Trigonal Pd4TeS7 from first principles

Pd4TeS7 was built from PdSe2 (Pbca) by replacing Se by Te, then replacing 87.5% of the Te by S in an ordered pattern.

Method
The geometry is from PBE (VASP, 450 eV cutoff) under symmetry constraints. Values from the machine-learned potential PET-OMat-S follow a separate relaxation.

Computing times, on virtual CPUs of a shared server
Method | k-points | One run
PBE (VASP) | 5×5×5 | 3 min on 1 CPU
PET-OMat-S | n/a | under 1 s on 1 CPU
One run is the wall time to compute the 12-atom cell from scratch, at fixed geometry with those k-points, plus any analysis of its bands, orbitals and charges, which differs between methods.

The density of states is a broadened average over interpolated bands, and can be 20% or more from the value at the Fermi level itself. The formation energy's elemental references include the S8 molecule.

Properties
Property | PBE | PET-OMat-S
Formation energy (eV/atom) | −0.186 | −0.212
Volume per atom (Å³) | 18.65 | 18.63
Density of states within 0.4 eV of E_F (states/eV per atom) | 0.55 | n/a

It has no band gap in PBE, and the states at the Fermi level are mainly Pd d and S p.

Stability
At 0 K, PET-OMat-S finds almost no stiffness against one strain.

Structure
data_Pd4TeS7
_symmetry_space_group_name_H-M 'R3'
_symmetry_Int_Tables_number 146
_cell_length_a 8.587
_cell_length_b 8.587
_cell_length_c 10.518
_cell_angle_alpha 90
_cell_angle_beta 90
_cell_angle_gamma 120
loop_
_atom_site_label
_atom_site_fract_x
_atom_site_fract_y
_atom_site_fract_z
S1 0 0 0.6134
S2 0.2697 0.2297 0.1319
S3 0.4007 0.1027 0.2004
Te1 0 0 0.3829
Pd1 0.5061 0.0129 0.0012
Pd2 0 0 0.0028